Crystal record: V4Si2CN (P-3m1)

V4Si2CN was modelled from Ti4Si2CN (P-3m1) by replacing Ti by Zr, then replacing Zr by V.

How was it computed?
Structure relaxed by r2SCAN in our DFT code. Relaxed separately: the hybrid HSE06 (our DFT code) and PBEsol (our DFT code).

Computing times, on virtual CPUs of a shared AMD EPYC server
Method | k-points | One run
r2SCAN (our DFT code) | 13×13×3 | 34 s on 1 CPU
PBEsol (our DFT code) | 13×13×3 | 21 s on 1 CPU
MS2 (VASP) | 13×13×3 | not given
TM (VASP) | 13×13×3 | not given
HISS (our DFT code) | 11×11×3 | 40 s on 4 CPUs
HSE06 (our DFT code) | 11×11×3 | 38 s on 4 CPUs
RPA@r2SCAN (VASP) | n/a | not given
One run is the wall time to compute the 8-atom cell from scratch, at fixed geometry with those k-points, plus any analysis of its bands, orbitals and charges, which differs between methods. The RPA's time for a cell covers about twenty starts of its program, on the primitive cell and several k-meshes, which count as one run.

The formation energy's elemental references include diamond-cubic C. HSE06 tends to make a metal's bands too wide and its moments too large, so a GGA is often nearer to measurement. The density of states is a broadened average over interpolated bands, and can be 20% or more from the value at the Fermi level itself.

Where are the atoms?
Trigonal, P-3m1 (No. 164), with a = 2.934 Å, c = 11.920 Å
C 1a (0, 0, 0)
N 1b (0, 0, 1/2)
Si 2d (2/3, 1/3, 0.2513)
V 2d (1/3, 2/3, 0.0934), 2d (1/3, 2/3, 0.4097)

What does the calculation predict?
Property | Method and value
Formation energy (eV/atom) | r2SCAN gives −0.721, HSE06 gives −0.737, PBEsol gives −0.775
Volume per atom (Å³) | r2SCAN gives 11.11, HSE06 gives 10.91, PBEsol gives 10.95
Bulk modulus (GPa) | HSE06 gives 235, PBEsol gives 221
Density of states at E_F (states/eV per atom) | r2SCAN gives 0.67, HSE06 gives 0.44, PBEsol gives 0.73
Shear modulus (GPa) | HSE06 gives 112, PBEsol gives 117
Debye temperature from elasticity (K) | HSE06 gives 681, PBEsol gives 693

It has no band gap in r2SCAN, and the states at the Fermi level are mainly V d. It has none in HISS or HSE06 either. The machine-learned potential MACE-MPA-0 disagrees on the bulk modulus, giving 151 GPa.

What is known of its stability?
At 0 K, r2SCAN finds no imaginary vibration at the zone centre, though the machine-learned potential MACE-MPA-0 finds it unstable, with imaginary vibration in a supercell of 32 atoms (down to 36i cm⁻¹). The RPA's numerical error is about 5 meV per atom in a crystal with a clear gap and 15 in one without, or at times three times that, so it doesn't resolve smaller differences. In RPA@r2SCAN (VASP), at the r2SCAN geometry, this crystal's formation energy from the elements is −0.638 eV/atom.